Relaxed structures: SrMoO4

The amount of H in SrMoO4 was varied, by putting it in place of one O atom in cells of 60, 24 and 12 atoms. In each cell the atoms and the lattice relaxed.

SrMoO4 (I41/a), relaxed in optB86b-vdW (VASP):
{"group": "I4_1/a", "origin": 2, "cell": {"a": 5.41, "c": 11.997}, "sites": [["Mo", "4a", 0, 0.25, 0.125], ["O", "16f", 0.1391, 0.0124, 0.207], ["Sr", "4b", 0, 0.25, 0.625]]}

SrMoO4 (I41/a), relaxed in MS1 (VASP):
{"group": "I4_1/a", "origin": 2, "cell": {"a": 5.457, "c": 12.13}, "sites": [["Mo", "4a", 0, 0.25, 0.125], ["O", "16f", 0.1346, 0.0134, 0.2057], ["Sr", "4b", 0, 0.25, 0.625]]}

SrMoO4 (I41/a), relaxed in HISS (our DFT code):
{"group": "I4_1/a", "origin": 2, "cell": {"a": 5.398, "c": 11.928}, "sites": [["Mo", "4a", 0, 0.25, 0.125], ["O", "16f", 0.1357, 0.0159, 0.2058], ["Sr", "4b", 0, 0.25, 0.625]]}

H substituting for O in SrMoO4 (I41/a), 2.5% H, spin-polarized, relaxed in HSE06 (our DFT code):
60
Lattice="-2.7519 -8.1174 6.0294 -2.7182 -8.1202 -6.0183 8.1357 -2.6873 6.0005" pbc="T T T"
O -1.42 -8.907 -3.973
Mo -0.084 -7.978 -3.245
Sr -2.736 -10.827 -3.005
H 0.597 -9.208 -2.214
O -0.771 -6.758 -2.079
O 3.318 -9.384 -1.032
O -3.49 -12.311 -0.913
O -1.982 -9.439 -0.931
O 2.013 -6.789 -0.923
Mo -2.712 -13.56 0.041
Mo -2.721 -8.145 0.005
Mo 2.696 -8.103 0.008
Sr -0.036 -5.451 -0.045
Sr -0.041 -10.841 0.05
O 1.379 -8.82 0.938
O 4.033 -7.441 0.947
O -1.426 -12.796 0.965
O -1.461 -7.408 0.985
O 1.425 -3.456 0.951
O -3.908 -14.383 1.061
O 3.931 -10.086 2.019
O 4.003 -4.684 2.028
O -1.33 -15.47 2.073
O 1.39 -11.529 2.063
O -1.461 -10.098 2.057
O 1.451 -6.137 2.055
O -1.431 -4.721 2.072
Sr -0.017 -13.53 3.034
Mo -2.745 -10.829 3.017
Mo 2.68 -10.81 3.021
Sr -0.023 -8.111 3.025
Sr 5.433 -8.127 3.019
Mo 2.716 -5.382 3.012
O 1.963 -14.952 3.967
O -2.007 -12.081 3.998
O 3.418 -12.092 3.976
O 1.965 -9.521 3.986
O -2.028 -6.708 4.024
O 3.442 -6.643 3.997
O 1.994 -4.08 3.963
O 4.673 -9.564 5.037
O 0.741 -6.673 5.049
O 6.134 -6.656 5.021
O 4.677 -4.074 5.029
O 0.714 -12.062 5.071
O -0.78 -9.536 5.06
Sr 2.675 -13.53 6.017
Mo -0.056 -10.81 6.038
Sr 2.715 -8.105 6.03
Mo 5.397 -5.379 5.981
Sr 8.1 -2.718 6.01
O 4.124 -11.554 6.973
O 1.197 -10.057 7.03
O 4.135 -6.105 6.962
O 6.67 -4.674 6.965
O 4.137 -14.274 8.039
O 4.146 -8.845 8.048
Sr 2.71 -10.824 8.968
Mo 5.412 -8.117 9.03
O 4.637 -12.24 9.973

H substituting for O in SrMoO4 (I41/a), 2.5% H, spin-polarized, relaxed in PBEsol (our DFT code):
60
Lattice="-2.74 -8.0486 5.9403 -2.7142 -8.0582 -5.9421 8.0835 -2.6514 5.9217" pbc="T T T"
O -1.427 -8.881 -3.949
Mo -0.094 -7.932 -3.216
Sr -2.745 -10.753 -2.967
H 0.607 -9.169 -2.183
O -0.793 -6.738 -2.022
O 3.323 -9.304 -1.031
O -3.518 -12.21 -0.925
O -1.964 -9.372 -0.947
O 1.972 -6.721 -0.93
Mo -2.705 -13.449 0.04
Sr -0.051 -10.729 0.024
Mo -2.718 -8.075 0.002
Mo 2.678 -8.026 0.022
Sr -0.036 -5.406 -0.039
O 1.352 -8.769 0.947
O -1.415 -12.66 0.964
O -1.454 -7.315 0.988
O 4.018 -7.33 0.963
O 1.4 -3.462 0.965
O -3.881 -14.321 1.077
O -1.32 -15.318 2.031
O 1.361 -11.448 2.003
O -1.462 -9.982 1.999
O 3.902 -9.955 1.96
O 1.438 -6.123 1.998
O -1.414 -4.656 2.015
O 3.976 -4.595 1.976
Sr -0.022 -13.402 2.986
Mo -2.743 -10.741 2.966
Mo 2.651 -10.706 2.97
Sr 5.396 -8.054 2.975
Sr -0.035 -8.04 2.979
Mo 2.695 -5.331 2.966
O 1.912 -14.808 3.925
O 3.41 -11.989 3.934
O 1.91 -9.422 3.948
O 1.938 -4.042 3.931
O -1.976 -11.993 3.955
O -1.99 -6.661 3.987
O 3.458 -6.584 3.962
O 4.601 -9.462 4.94
O 6.129 -6.597 4.925
O 4.61 -4.015 4.932
O 0.728 -11.954 4.979
O -0.831 -9.449 4.954
O 0.764 -6.617 4.954
Sr 2.647 -13.401 5.932
Sr 2.693 -8.026 5.939
Mo 5.36 -5.321 5.889
Sr 8.042 -2.679 5.926
Mo -0.077 -10.709 5.954
O 4.072 -11.473 6.897
O 4.104 -6.072 6.886
O 6.626 -4.592 6.891
O 1.166 -9.911 6.953
O 4.1 -14.187 7.893
O 4.106 -8.787 7.912
Sr 2.664 -10.704 8.842
Mo 5.374 -8.037 8.902
O 4.554 -12.123 9.853

H substituting for O in SrMoO4 (I41/a), 2.5% H, spin-polarized, relaxed in r2SCAN (our DFT code):
60
Lattice="-2.7491 -8.0954 5.9844 -2.7247 -8.1045 -5.9861 8.1269 -2.6716 5.9669" pbc="T T T"
O -1.425 -8.916 -3.963
Mo -0.083 -7.99 -3.215
Sr -2.753 -10.813 -2.991
H 0.614 -9.231 -2.194
O -0.789 -6.773 -2.043
O 3.337 -9.356 -1.03
O -3.517 -12.277 -0.932
O -1.976 -9.42 -0.948
O 1.993 -6.766 -0.927
Mo -2.717 -13.526 0.031
Sr -0.045 -10.8 0.028
Sr 5.363 -10.799 -0.013
Mo -2.726 -8.121 -0.003
Mo 2.695 -8.075 0.019
Sr -0.035 -5.437 -0.04
O 1.37 -8.814 0.947
O -1.429 -12.746 0.964
O -1.464 -7.367 0.987
O 4.034 -7.385 0.963
O 1.415 -3.47 0.962
O -3.909 -14.374 1.06
O 1.38 -11.511 2.026
O -1.465 -10.051 2.022
O 3.921 -10.025 1.985
O 1.449 -6.148 2.021
O -1.427 -4.689 2.035
O 3.994 -4.638 2
O -1.325 -15.423 2.06
Sr -0.021 -13.485 3.007
Mo -2.749 -10.801 2.99
Mo 2.67 -10.772 2.993
Sr -0.031 -8.088 3
Sr 5.428 -8.103 2.997
Mo 2.711 -5.367 2.988
O 1.936 -14.903 3.947
O -1.989 -12.056 3.978
O 3.426 -12.056 3.957
O 1.933 -9.486 3.969
O -2.004 -6.692 4.006
O 3.466 -6.624 3.982
O 1.962 -4.073 3.952
O 0.729 -12.024 5.019
O -0.815 -9.508 5.002
O 4.638 -9.525 4.986
O 0.761 -6.656 4.998
O 6.153 -6.633 4.974
O 4.648 -4.051 4.98
Mo 5.392 -5.356 5.94
Sr 2.668 -13.484 5.974
Mo -0.067 -10.775 5.994
Sr 2.71 -8.077 5.984
O 4.108 -11.533 6.939
O 4.13 -6.104 6.932
O 6.661 -4.631 6.937
O 1.183 -9.991 6.991
O 4.128 -14.256 7.966
O 4.137 -8.834 7.98
Sr 2.691 -10.777 8.91
Mo 5.405 -8.086 8.968
O 4.602 -12.198 9.92

H substituting for O in SrMoO4 (I41/a), 2.5% H, spin-polarized, relaxed in r2SCAN+D3(BJ)-ATM (our DFT code):
60
Lattice="-2.7431 -8.0707 5.9557 -2.7202 -8.0818 -5.9607 8.1057 -2.6606 5.9404" pbc="T T T"
O -1.425 -8.902 -3.951
Mo -0.084 -7.973 -3.204
Sr -2.752 -10.785 -2.979
H 0.616 -9.21 -2.181
O -0.793 -6.764 -2.027
O 3.335 -9.326 -1.028
O -3.517 -12.242 -0.934
O -1.97 -9.395 -0.95
O 1.984 -6.745 -0.929
Mo -2.712 -13.486 0.03
Sr -0.046 -10.761 0.02
Sr 5.345 -10.764 -0.013
Mo -2.721 -8.097 -0.006
Mo 2.689 -8.048 0.021
Sr -0.036 -5.423 -0.039
O 1.363 -8.791 0.944
O -1.426 -12.701 0.959
O 4.025 -7.352 0.963
O -1.463 -7.34 0.984
O 1.409 -3.468 0.962
O -3.898 -14.342 1.06
O -1.323 -15.374 2.045
O 1.373 -11.479 2.01
O -1.464 -10.015 2.007
O 3.908 -9.984 1.97
O 1.446 -6.137 2.006
O -1.423 -4.67 2.02
O 3.982 -4.613 1.986
Sr -0.022 -13.441 2.99
Mo -2.745 -10.769 2.974
Mo 2.66 -10.737 2.978
Sr -0.034 -8.063 2.985
Sr 5.414 -8.077 2.982
Mo 2.703 -5.35 2.973
O 1.923 -14.856 3.93
O 3.42 -12.018 3.941
O 1.949 -4.062 3.938
O -1.981 -12.021 3.962
O 1.918 -9.455 3.954
O -1.994 -6.672 3.991
O 3.465 -6.603 3.967
O 6.144 -6.611 4.947
O 0.73 -11.985 4.991
O -0.824 -9.48 4.974
O 4.617 -9.493 4.956
O 0.764 -6.634 4.97
O 4.629 -4.035 4.953
Sr 2.66 -13.44 5.946
Mo 5.377 -5.338 5.912
Mo -0.071 -10.742 5.967
Sr 2.702 -8.051 5.956
O 4.094 -11.501 6.909
O 4.12 -6.089 6.904
O 6.642 -4.607 6.91
O 1.174 -9.949 6.963
O 4.117 -14.218 7.923
O 4.125 -8.811 7.94
Sr 2.678 -10.737 8.87
Mo 5.391 -8.059 8.927
O 4.58 -12.158 9.877

H substituting for O in SrMoO4 (I41/a), 2.5% H, spin-polarized, relaxed in HISS (our DFT code):
60
Lattice="-2.7469 -8.0744 5.9585 -2.7147 -8.0844 -5.958 8.1075 -2.6652 5.9345" pbc="T T T"
O -1.418 -8.887 -3.952
Mo -0.103 -7.921 -3.251
Sr -2.736 -10.781 -2.979
H 0.583 -9.134 -2.205
O -0.787 -6.746 -2.045
O 3.313 -9.322 -1.025
O -3.502 -12.278 -0.903
O -1.986 -9.396 -0.925
O 2.004 -6.757 -0.916
Mo -2.701 -13.5 0.045
Sr -0.044 -10.774 0.035
Mo -2.72 -8.107 0
Mo 2.688 -8.055 0.012
Sr -0.037 -5.43 -0.047
O -1.429 -12.715 0.947
O 1.378 -8.778 0.928
O 4.014 -7.385 0.945
O 1.428 -3.457 0.946
O -1.473 -7.364 0.975
O -3.868 -14.352 1.072
O -1.34 -15.368 2.022
O 1.388 -11.473 2.027
O -1.474 -10.037 2.025
O 3.899 -10.017 1.984
O 1.459 -6.121 2.024
O -1.434 -4.693 2.044
O 3.976 -4.64 1.998
Sr -0.019 -13.457 2.992
Mo -2.744 -10.776 2.976
Mo 2.664 -10.749 2.98
Sr -0.03 -8.069 2.987
Sr 5.411 -8.081 2.987
Mo 2.705 -5.35 2.975
O 1.945 -14.881 3.921
O 3.407 -12.019 3.929
O 1.941 -9.475 3.94
O 1.971 -4.067 3.921
O -1.996 -12.014 3.951
O -2.015 -6.67 3.985
O 3.445 -6.592 3.958
O 0.716 -11.983 5.004
O -0.803 -9.497 4.991
O 4.636 -9.521 4.97
O 0.751 -6.625 4.986
O 6.124 -6.606 4.957
O 4.647 -4.051 4.965
Sr 2.661 -13.453 5.946
Mo 5.377 -5.344 5.91
Sr 8.062 -2.697 5.94
Mo -0.067 -10.751 5.968
Sr 2.707 -8.059 5.958
O 4.111 -11.496 6.9
O 4.132 -6.078 6.889
O 6.633 -4.633 6.892
O 1.17 -9.981 6.951
O 4.132 -14.215 7.933
O 4.138 -8.801 7.953
Sr 2.687 -10.752 8.865
Mo 5.393 -8.069 8.929
O 4.597 -12.183 9.861

H substituting for O in SrMoO4 (I41/a), 6.25% H, spin-polarized, relaxed in HSE06 (our DFT code):
24
Lattice="-2.7872 -2.7001 6.0308 2.7017 2.7159 5.9993 -5.4472 5.3745 0.0456" pbc="T T T"
Mo -2.742 2.687 0.06
O -1.476 0.715 2.044
O -4.11 4.579 2.069
Mo -2.741 0.009 3.042
Sr -5.471 2.687 3.075
H -2.128 4.274 3.849
O -2.009 -1.234 4.047
O -3.462 1.308 3.994
O -3.517 6.745 3.972
O -0.794 1.256 5.088
O -4.691 4.096 5.11
Sr -2.782 8.029 6.004
Sr -2.782 2.65 6.119
Mo -5.459 5.354 6.067
O -1.218 -0.828 7.046
O -4.212 0.689 7.044
O -1.343 4.644 6.968
O -4.205 6.104 7.03
O -1.308 1.949 8.096
O -4.076 3.416 8.152
Mo -5.589 2.812 8.86
Sr -2.739 -0.047 9.027
O -2.167 1.449 11.048
O -3.52 3.999 11.143

H substituting for O in SrMoO4 (I41/a), 6.25% H, spin-polarized, relaxed in PBEsol (our DFT code):
24
Lattice="-2.7688 -2.6649 5.9274 2.705 2.7117 5.9201 -5.401 5.304 0.0494" pbc="T T T"
Mo -2.717 2.658 0.08
O -1.451 0.75 1.978
O -4.057 4.478 2.01
Mo -2.724 0.011 2.974
Sr -5.431 2.649 3.033
H -2.073 4.198 3.8
O -3.468 1.295 3.949
O -1.965 -1.225 3.994
O -3.505 6.658 3.953
O -0.816 1.276 4.991
O -4.62 4.058 5.01
Sr -2.732 7.969 5.932
Sr -2.743 2.655 6.004
Mo -5.404 5.311 5.986
O -4.163 0.74 6.948
O -1.31 4.574 6.919
O -1.189 -0.852 6.978
O -4.144 6.08 6.955
O -1.281 1.908 7.943
O -4.014 3.41 8.028
Mo -5.54 2.784 8.716
Sr -2.727 -0.011 8.888
O -2.1 1.452 10.87
O -3.51 3.979 10.954

H substituting for O in SrMoO4 (I41/a), 6.25% H, spin-polarized, relaxed in r2SCAN (our DFT code):
24
Lattice="-2.7744 -2.6885 5.9784 2.7146 2.7196 5.9658 -5.4311 5.3504 0.0406" pbc="T T T"
Mo -2.731 2.682 0.069
O -1.466 0.745 2.004
O -4.086 4.537 2.042
Mo -2.735 0.01 3.004
Sr -5.464 2.672 3.048
H -2.078 4.213 3.832
O -1.979 -1.23 4.019
O -3.477 1.3 3.973
O -3.507 6.708 3.965
O -0.802 1.278 5.027
O -4.65 4.088 5.048
Mo -5.435 5.349 6.012
Sr -2.752 8.024 5.973
Sr -2.757 2.663 6.052
O -1.212 -0.832 6.997
O -4.188 0.728 6.999
O -1.32 4.618 6.951
O -4.181 6.109 6.993
O -1.285 1.93 8.017
O -4.039 3.415 8.094
Mo -5.548 2.776 8.81
Sr -2.724 -0.028 8.955
O -2.11 1.457 10.961
O -3.512 3.997 11.048

H substituting for O in SrMoO4 (I41/a), 6.25% H, spin-polarized, relaxed in r2SCAN+D3(BJ)-ATM (our DFT code):
24
Lattice="-2.7665 -2.679 5.9477 2.7127 2.7142 5.9398 -5.4147 5.3288 0.0397" pbc="T T T"
Mo -2.723 2.673 0.072
O -1.461 0.752 1.987
O -4.069 4.511 2.027
Mo -2.728 0.011 2.985
Sr -5.45 2.659 3.032
H -2.061 4.189 3.825
O -1.967 -1.225 4
O -3.473 1.294 3.956
O -3.498 6.675 3.954
O -0.804 1.28 4.997
O -4.629 4.075 5.017
Sr -2.738 8 5.947
Sr -2.744 2.66 6.017
Mo -5.416 5.333 5.981
O -1.311 4.597 6.925
O -1.206 -0.832 6.965
O -4.176 0.738 6.97
O -4.165 6.095 6.963
O -1.276 1.919 7.972
O -4.022 3.405 8.056
Mo -5.526 2.757 8.769
Sr -2.714 -0.023 8.912
O -2.091 1.457 10.907
O -3.503 3.984 10.991

H substituting for O in SrMoO4 (I41/a), 6.25% H, spin-polarized, relaxed in HISS (our DFT code):
24
Lattice="-2.7854 -2.6756 5.9547 2.7035 2.7154 5.9361 -5.4286 5.331 0.0544" pbc="T T T"
Mo -2.73 2.67 0.074
O -1.481 0.724 2.013
O -4.082 4.523 2.028
Mo -2.735 0.007 3.001
Sr -5.45 2.664 3.042
H -2.127 4.284 3.805
O -1.994 -1.219 4.002
O -3.46 1.287 3.952
O -3.524 6.686 3.953
O -0.809 1.238 5.039
O -4.671 4.076 5.061
Sr -2.765 7.985 5.945
Sr -2.764 2.647 6.045
Mo -5.432 5.318 6.018
O -1.315 4.609 6.908
O -1.175 -0.845 7.005
O -4.206 0.708 6.968
O -4.191 6.085 6.962
O -1.284 1.933 7.999
O -4.066 3.424 8.048
Mo -5.591 2.828 8.721
Sr -2.746 -0.023 8.931
O -2.147 1.471 10.924
O -3.511 3.984 11.018

H substituting for O in SrMoO4 (I41/a), 12.5% H, spin-polarized, relaxed in HSE06 (our DFT code):
12
Lattice="-0.054 -5.345 -0.0238 5.5374 0.0536 -0.0796 -2.8298 2.6726 6.0468" pbc="T T T"
Sr 5.484 -0.038 -0.054
Mo 2.758 -2.675 0.023
O 4.062 -1.921 0.934
O 1.537 -3.535 0.999
O 1.381 -0.823 2.017
O 4.173 0.788 2.011
Mo 2.66 0.188 2.73
Sr -0.013 -2.695 3.006
H 3.339 -1.014 3.793
O 1.978 1.416 3.906
O 0.616 -1.236 5.032
O -0.838 1.258 5.133

H substituting for O in SrMoO4 (I41/a), 12.5% H, spin-polarized, relaxed in PBEsol (our DFT code):
12
Lattice="-0.113 -5.2382 -0.0343 5.5248 0.1134 -0.0548 -2.7681 2.5999 5.9299" pbc="T T T"
Mo 2.709 -2.55 0.078
O 1.516 -3.522 1.046
O 4.044 -1.767 0.951
O 1.436 -0.888 1.911
O 4.206 0.858 1.998
Mo 2.657 0.209 2.64
Sr -0.062 -2.607 2.965
H 3.354 -1 3.724
O 1.967 1.376 3.871
O 0.639 -1.175 4.942
O -0.854 1.268 5.014
Sr 2.706 2.676 5.873

H substituting for O in SrMoO4 (I41/a), 12.5% H, spin-polarized, relaxed in r2SCAN (our DFT code):
12
Lattice="-0.0838 -5.3049 -0.0375 5.5404 0.0837 -0.0582 -2.794 2.6522 5.9919" pbc="T T T"
Sr 5.493 0.027 -0.05
Mo 2.741 -2.618 0.041
O 4.053 -1.84 0.948
O 1.523 -3.522 1.014
O 1.408 -0.847 1.974
O 4.199 0.83 2.012
Mo 2.674 0.185 2.709
Sr -0.038 -2.656 2.981
H 3.371 -1.022 3.773
O 1.978 1.399 3.903
O 0.646 -1.2 4.982
O -0.842 1.28 5.07

H substituting for O in SrMoO4 (I41/a), 12.5% H, spin-polarized, relaxed in optB86b-vdW (VASP):
12
Lattice="-0.1079 -5.2758 -0.0481 5.5489 0.1081 -0.05 -2.7776 2.6367 5.9819" pbc="T T T"
Mo 2.726 -2.572 0.055
O 4.068 -1.797 0.942
O 1.517 -3.523 1.031
O 1.435 -0.871 1.944
O 4.232 0.845 2.032
Mo 2.678 0.2 2.692
Sr -0.062 -2.62 2.976
H 3.376 -1.02 3.77
O 1.982 1.395 3.912
O 0.641 -1.173 4.966
O -0.851 1.304 5.052
Sr 2.725 2.721 5.929

H substituting for O in SrMoO4 (I41/a), 12.5% H, spin-polarized, relaxed in MS1 (VASP):
12
Lattice="-0.0622 -5.3729 -0.0305 5.5691 0.0618 -0.0678 -2.8289 2.6896 6.0754" pbc="T T T"
Sr 5.519 -0.01 -0.052
Mo 2.767 -2.672 0.02
O 4.083 -1.916 0.946
O 1.532 -3.54 1.002
O 1.394 -0.822 2.028
O 4.208 0.797 2.039
Mo 2.69 0.174 2.769
Sr -0.022 -2.701 3.019
H 3.382 -1.05 3.824
O 1.992 1.418 3.941
O 0.636 -1.233 5.05
O -0.838 1.29 5.144

H substituting for O in SrMoO4 (I41/a), 12.5% H, spin-polarized, relaxed in r2SCAN+D3(BJ)-ATM (our DFT code):
12
Lattice="-0.0939 -5.2782 -0.0422 5.5323 0.0939 -0.0535 -2.7802 2.6388 5.9592" pbc="T T T"
Sr 5.486 0.05 -0.053
Mo 2.73 -2.592 0.048
O 4.044 -1.809 0.946
O 1.517 -3.513 1.015
O 1.418 -0.857 1.95
O 4.199 0.841 2.006
Mo 2.672 0.187 2.69
Sr -0.047 -2.635 2.965
H 3.37 -1.016 3.759
O 1.974 1.391 3.891
O 0.648 -1.182 4.951
O -0.843 1.282 5.036

H substituting for O in SrMoO4 (I41/a), 12.5% H, spin-polarized, relaxed in HISS (our DFT code):
12
Lattice="-0.0743 -5.2939 -0.0379 5.5377 0.0739 -0.0734 -2.8142 2.6524 5.9763" pbc="T T T"
Sr 5.488 -0.002 -0.062
Mo 2.752 -2.633 0.045
O 4.049 -1.856 0.925
O 1.555 -3.53 1.017
O 1.409 -0.845 1.963
O 4.171 0.828 1.978
Mo 2.649 0.215 2.659
Sr -0.031 -2.654 2.97
H 3.338 -0.976 3.736
O 1.971 1.397 3.873
O 0.619 -1.195 4.978
O -0.845 1.246 5.078
